Relaxed structures: W4GeSi7

Hydrostatic pressure was applied to W4GeSi7. The atoms and the lattice relaxed at each pressure.

W4GeSi7 (Amm2), at 2 GPa, relaxed in r2SCAN:
{"group": "Amm2", "cell": {"a": 9.099, "b": 4.548, "c": 7.83}, "sites": [["Ge", "2a", 0, 0, 0.3327], ["Si", "2a", 0, 0, 0.6643], ["Si", "2b", 0.5, 0, 0.3357], ["Si", "2b", 0.5, 0, 0.666], ["Si", "4c", 0.2499, 0, 0.8353], ["Si", "4c", 0.2536, 0, 0.1641], ["W", "2a", 0, 0, 0.999], ["W", "2b", 0.5, 0, 0.0002], ["W", "4c", 0.2522, 0, 0.5017]]}

W4GeSi7 (Amm2), at 2 GPa, relaxed in PBEsol:
{"group": "Amm2", "cell": {"a": 9.07, "b": 4.534, "c": 7.84}, "sites": [["Ge", "2a", 0, 0, 0.3324], ["Si", "2a", 0, 0, 0.6646], ["Si", "2b", 0.5, 0, 0.3353], ["Si", "2b", 0.5, 0, 0.6664], ["Si", "4c", 0.2499, 0, 0.8349], ["Si", "4c", 0.2534, 0, 0.1645], ["W", "2a", 0, 0, 0.999], ["W", "2b", 0.5, 0, 0.0002], ["W", "4c", 0.2521, 0, 0.5017]]}

W4GeSi7 (Amm2), at 4 GPa, relaxed in r2SCAN:
{"group": "Amm2", "cell": {"a": 9.072, "b": 4.534, "c": 7.812}, "sites": [["Ge", "2a", 0, 0, 0.3326], ["Si", "2a", 0, 0, 0.6645], ["Si", "2b", 0.5, 0, 0.3356], ["Si", "2b", 0.5, 0, 0.6662], ["Si", "4c", 0.25, 0, 0.8351], ["Si", "4c", 0.2535, 0, 0.1642], ["W", "2a", 0, 0, 0.9991], ["W", "2b", 0.5, 0, 0.0002], ["W", "4c", 0.2521, 0, 0.5016]]}

W4GeSi7 (Amm2), at 4 GPa, relaxed in PBEsol:
{"group": "Amm2", "cell": {"a": 9.043, "b": 4.52, "c": 7.822}, "sites": [["Ge", "2a", 0, 0, 0.3323], ["Si", "2a", 0, 0, 0.6647], ["Si", "2b", 0.5, 0, 0.3352], ["Si", "2b", 0.5, 0, 0.6666], ["Si", "4c", 0.2499, 0, 0.8347], ["Si", "4c", 0.2533, 0, 0.1646], ["W", "2a", 0, 0, 0.999], ["W", "2b", 0.5, 0, 0.0002], ["W", "4c", 0.2521, 0, 0.5017]]}

W4GeSi7 (Amm2), at 8 GPa, relaxed in r2SCAN:
{"group": "Amm2", "cell": {"a": 9.02, "b": 4.508, "c": 7.777}, "sites": [["Ge", "2a", 0, 0, 0.3324], ["Si", "2a", 0, 0, 0.6647], ["Si", "2b", 0.5, 0, 0.3353], ["Si", "2b", 0.5, 0, 0.6664], ["Si", "4c", 0.25, 0, 0.8348], ["Si", "4c", 0.2535, 0, 0.1645], ["W", "2a", 0, 0, 0.9991], ["W", "2b", 0.5, 0, 0.0002], ["W", "4c", 0.2521, 0, 0.5016]]}

W4GeSi7 (Amm2), at 8 GPa, relaxed in PBEsol:
{"group": "Amm2", "cell": {"a": 8.992, "b": 4.495, "c": 7.786}, "sites": [["Ge", "2a", 0, 0, 0.3321], ["Si", "2a", 0, 0, 0.665], ["Si", "2b", 0.5, 0, 0.3349], ["Si", "2b", 0.5, 0, 0.6668], ["Si", "4c", 0.2499, 0, 0.8345], ["Si", "4c", 0.2533, 0, 0.1649], ["W", "2a", 0, 0, 0.999], ["W", "2b", 0.5, 0, 0.0002], ["W", "4c", 0.252, 0, 0.5016]]}
